Relaxed structures: AlNbO4

Films of AlNbO4 with (010) faces were cut to different thicknesses. Each has the bulk's composition, and bare surfaces. Indices refer to the conventional cell of the ordered crystal (Cmmm). On the tetragonal axes of the simpler crystal in which Al and Nb aren't told apart, (010) is of the type {110}. The in-plane lattice was held at the bulk's, and all atoms relaxed.

The (010) surface of AlNbO4 (Cmmm), 6.5 Å film, relaxed in LDA (VASP):
12
Lattice="6.3418 0 0 0 2.9607 0 0 0 18.8321" pbc="T T F"
O 0 0 6.412
Nb 0 1.48 7.584
O 1.989 1.48 7.73
O 4.353 1.48 7.73
Al 3.171 0 8.043
O 0 0 8.992
O 3.171 0 9.84
Al 0 0 10.789
O 1.182 1.48 11.102
O 5.16 1.48 11.102
Nb 3.171 1.48 11.248
O 3.171 0 12.42

The (010) surface of AlNbO4 (Cmmm), 9.7 Å film, relaxed in LDA (VASP):
18
Lattice="6.3418 0 0 0 2.9607 0 0 0 22.0576" pbc="T T F"
O 0 0 6.545
Nb 0 1.48 7.721
O 2.001 1.48 7.678
O 4.341 1.48 7.678
Al 3.171 0 7.897
O 0 0 9.121
O 3.171 0 9.727
Al 0 0 11.029
O 1.238 1.48 11.029
Nb 3.171 1.48 11.029
O 5.104 1.48 11.029
O 3.171 0 12.331
O 0 0 12.936
Al 3.171 0 14.161
Nb 0 1.48 14.337
O 2.001 1.48 14.379
O 4.341 1.48 14.379
O 0 0 15.513

The (010) surface of AlNbO4 (Cmmm), 12.9 Å film, relaxed in LDA (VASP):
24
Lattice="6.3418 0 0 0 2.9607 0 0 0 25.2832" pbc="T T F"
O 0 0 6.466
Nb 0 1.48 7.643
O 1.998 1.48 7.702
O 4.344 1.48 7.702
Al 3.171 0 7.961
O 0 0 9.042
O 3.171 0 9.783
Al 0 0 10.898
O 1.225 1.48 10.999
O 5.117 1.48 10.999
Nb 3.171 1.48 11.118
O 3.171 0 12.392
O 0 0 12.891
Nb 0 1.48 14.165
O 1.946 1.48 14.284
O 4.396 1.48 14.284
Al 3.171 0 14.386
O 0 0 15.5
O 3.171 0 16.241
Al 0 0 17.322
O 1.173 1.48 17.581
Nb 3.171 1.48 17.64
O 5.168 1.48 17.581
O 3.171 0 18.817
